Crystal record: WRu3N4 (P3m1)

WRu3N4 was derived from WMo3N4 (P3m1; itself made from MoN by substitution) by replacing Mo by Ru.

Method
We optimised the atoms and lattice with plane-wave PBEsol in our DFT code, keeping the symmetry. For comparison we relaxed it with the machine-learned potential PET-OMat-S.

Computing times, on virtual CPUs of a shared AMD EPYC server
Method | k-points | One run
PBEsol (our DFT code) | 14×14×3 | 35 s on 1 CPU
r2SCAN (our DFT code) | 14×14×3 | 56 s on 1 CPU
MS0 (VASP) | 14×14×3 | not given
PET-OMat-S | n/a | under 1 s on 1 CPU
One run is the wall time to compute the 8-atom cell from scratch, at fixed geometry with those k-points, plus any analysis of its bands, orbitals and charges, which differs between methods.

The resistivity is only the part that phonons cause in a perfect, ordered crystal, by the Boltzmann equation with harmonic phonons and no thermal expansion. In tests, half of 74 compounds measured 1.1 to 2 times r2SCAN's value, or 1.2 to 2.1 times PBEsol's, in part from their defects. A quarter measured more, carbides often several times as much, and a few about a third less than was computed. Spin-orbit coupling is left out, and can matter with W: in tests with Ta, W, Re, Ir and Pt, leaving it out put the resistivity 4 to 36% low. The mean over directions is the inverse of the mean conductivity, and is near a polycrystal's value.

Structure
The crystal is trigonal (P3m1). Its primitive cell in extended XYZ format, in Å:
8
Lattice="2.7984 0 0 -1.3992 2.4235 0 0 0 12.8162" pbc="T T T"
N 0 0 4.194
N 1.399 0.808 1.037
N 0 0 10.57
N 1.399 0.808 7.389
Ru 0 0 6.225
Ru 1.399 0.808 3.046
Ru 1.399 0.808 9.409
W 0 0 12.605

Stability
At 0 K, PBEsol finds no imaginary vibration in a supercell of 400 atoms, though r2SCAN in our DFT code finds an imaginary vibration in a supercell of 400 atoms, which may only come from too few k-points. In PBEsol it is unstable against its elements.

Properties
Method | Formation energy (eV/atom) | Volume per atom (Å³) | Resistivity from phonons at 300 K (mean over directions), in μΩ cm | Bulk modulus (GPa)
PBEsol | 0.179 | 10.86 | 37.8 | 278
PET-OMat-S | 0.181 | 11.13 | n/a | 298

It has no band gap in PBEsol, and the states at the Fermi level are mainly Ru d and N p. MS0 in the program VASP disagrees on the formation energy, giving 0.384 eV/atom. The hybrid HSE06 in our DFT code has no result, as it relaxes the crystal to another structure. The hybrid HISS+SOC in our DFT code has no result, as it relaxes the crystal to another structure.